Computed properties of Ag2CdSiS3Te (Cm)

The starting structure is a calculated one from the Open Quantum Materials Database.

The geometry is from HSE06 (our DFT code, 420 eV cutoff) under symmetry constraints. Single-point runs followed with r2SCAN+SOC (our DFT code). Values from r2SCAN (our DFT code) follow a separate relaxation.

Computing times, on virtual CPUs of a shared AMD EPYC server
Method | k-points | One run
HSE06 (our DFT code) | 5×5×4 | 2.5 min on 2 CPUs
HSE06 (VASP) | 3×3×2 | not given
r2SCAN (our DFT code) | 5×5×4 | 2.1 min on 1 CPU
TM (VASP) | 5×5×4 | not given
r2SCAN+SOC (our DFT code) | 5×5×4 | 1.7 min on 2 CPUs
One run is the wall time to compute the 8-atom cell from scratch, at fixed geometry with those k-points, plus any analysis of its bands, orbitals and charges, which differs between methods. Semilocal runs correct the energies, forces and stresses of HSE06 (VASP) for a coarse k-mesh, and a single run's time leaves them out.

The formation energy's elemental references include the S8 molecule.

{"space_group": "Cm (No. 8)", "abc_angstrom": [8.254, 7.976, 7.173], "angles": [90, 123.83, 90], "sites": [["Si", "2a", 0.0374, 0, 0.5376], ["S", "2a", 0.1393, 0, 0.3221], ["S", "4b", 0.1296, 0.2165, 0.7509], ["Ag", "4b", 0.4969, 0.2818, 0.0006], ["Cd", "2a", 0.5119, 0, 0.5282], ["Te", "2a", 0.6726, 0, 0.2722]]}

Cd has 3 S at 2.57 to 2.62 and 1 Te at 2.80 Å; Si has 3 S at 2.13 to 2.15 and 1 Te at 2.51 Å; Ag has 3 S at 2.57 to 2.59 and 1 Te at 2.79 Å.

Property | Method and value
Band gap (eV) | HSE06 gives 1.54, r2SCAN gives 0.96, r2SCAN+SOC gives 0.98
Formation energy (eV/atom) | HSE06 gives −0.476, r2SCAN gives −0.474
Volume per atom (Å³) | HSE06 gives 24.52, r2SCAN gives 24.20
Harmonic-mean electron mass (m_e) | r2SCAN gives 0.187, r2SCAN+SOC gives 0.182
Harmonic-mean hole mass (m_e) | r2SCAN gives 0.77, r2SCAN+SOC gives 0.85

In HSE06 the gap is indirect. Rev-vdW-DF2 in the program VASP disagrees on the band gap, giving 0.49 eV. PBEsol in our DFT code disagrees on the band gap, giving 0.50 eV.

At 0 K, PBEsol in our DFT code finds no imaginary vibration at the zone centre.